Computed properties of Ru8Ni (I4/mmm)

Ru8Ni was built from Pt8Ni (I4/mmm) by replacing Pt by Ru.

PBEsol: plane-wave DFT (our DFT code), gave the structure
HSE06: hybrid DFT (our DFT code), relaxed for itself
PET-OMat-S: machine-learned potential, relaxed for itself

Computing times, on virtual CPUs of a shared AMD EPYC server
Method | k-points | One run
PBEsol (our DFT code) | 8×8×8 | 36 s on 1 CPU
r2SCAN (VASP) | 8×8×8 | not given
HSE06 (our DFT code) | 8×8×8 | 40 s on 12 CPUs
PET-OMat-S | n/a | under 1 s on 1 CPU
One run is the wall time to compute the 9-atom cell from scratch, at fixed geometry with those k-points, plus any analysis of its bands, orbitals and charges, which differs between methods.

The properties listed below are for a state with no moment on Ni. HSE06 tends to make a metal's bands too wide and its moments too large, so a GGA is often nearer to measurement. The density of states is a broadened average over interpolated bands, and can be 20% or more from the value at the Fermi level itself.

The crystal is tetragonal (I4/mmm). Its primitive cell in POSCAR format:
Ru8Ni
1.0
-3.9697 3.9697 1.8673
3.9697 -3.9697 1.8673
3.9697 3.9697 -1.8673
Ni Ru
1 8
Direct
0 0 0
0.3336 0.3336 0.6672
0.6664 0.6664 0.3328
0.3336 0.6664 0
0.6664 0.3336 0
0 0.3342 0.3342
0 0.6658 0.6658
0.3342 0 0.3342
0.6658 0 0.6658

At 0 K, PBEsol finds no imaginary vibration at the zone centre. In PBEsol it is unstable against its elements.

Property | Method and value
Formation energy (eV/atom) | PBEsol gives 0.110, HSE06 gives 0.165, PET-OMat-S gives 0.116
Volume per atom (Å³) | PBEsol gives 13.08, HSE06 gives 12.98, PET-OMat-S gives 13.53
Bulk modulus (GPa) | PBEsol gives 327, PET-OMat-S gives 277
Density of states at E_F (states/eV per atom) | PBEsol gives 1.05, HSE06 gives 0.80
Shear modulus (GPa) | PBEsol gives 195, PET-OMat-S gives 161
Debye temperature from elasticity (K) | PBEsol gives 560, PET-OMat-S gives 512
Highest phonon at Γ (cm⁻¹) | PBEsol gives 254, PET-OMat-S gives 237

It has no band gap in PBEsol, and the states at the Fermi level are mainly Ru d. It has none in HSE06 either.